Computed properties of AgCoAsCl (R3m)

This crystal was derived from AgNiPBr (R3m; itself made from AgCrSe2 by substitution) by replacing Br by Cl, then replacing P by As, then replacing Ni by Co.

Structure relaxed by PBEsol in the program VASP. Also run on that structure: r2SCAN (VASP). Relaxed separately: the machine-learned potential MACE-MPA-0 and PBE (GPAW).

Computing times, on virtual CPUs of a shared server
Method | k-points | One run
PBEsol (VASP) | 13×13×13 | not given
PBE (GPAW) | 13×13×13 | 3.5 min on 8 CPUs
r2SCAN (VASP) | 13×13×13 | not given
MACE-MPA-0 | n/a | under 1 s on 1 CPU
One run is the wall time to compute the 4-atom cell from scratch, at fixed geometry with those k-points, plus any analysis of its bands, orbitals and charges, which differs between methods.

A machine-learned potential finds that this structure, once disturbed, distorts and gains at least 27 meV per atom. The properties listed below are for a state with no moment on Co. In PBEsol, the conduction edge lies off the points of symmetry and was only roughly located, which at times puts the electron mass 10% or more off. In r2SCAN, the valence edge lies off the points of symmetry and was only roughly located, which at times puts the hole mass 10% or more off.

Property | PBEsol | MACE-MPA-0 | r2SCAN | PBE
Band gap (eV) | 0.47 | n/a | 0.85 | 0.50
Formation energy (eV/atom) | −0.150 | −0.144 | n/a | −0.130
Volume per atom (Å³) | 16.93 | 18.31 | n/a | 18.24
Harmonic-mean electron mass (m_e) | 0.522 | n/a | 0.503 | n/a
Harmonic-mean hole mass (m_e) | 4.09 | n/a | 3.28 | n/a

In PBEsol the gap is indirect; the valence edge is mainly Co d; the conduction edge is mainly Co d.

At 0 K, MACE-MPA-0 finds a vibration that is very soft or unstable.

The crystal is trigonal (R3m). Its primitive cell in POSCAR format:
AgCoAsCl
1.0
-3.2319 0 0
1.616 -2.7989 0
1.616 0.933 7.4852
As Co Cl Ag
1 1 1 1
Direct
0.4594 0.7297 0.1891
0.0133 0.0067 0.02
0.5355 0.2678 0.8032
0.6802 0.8401 0.5202

Co has 3 As at 2.25 and 3 Cl at 2.47 Å; Ag has 1 As at 2.48 and 3 Cl at 2.82 Å.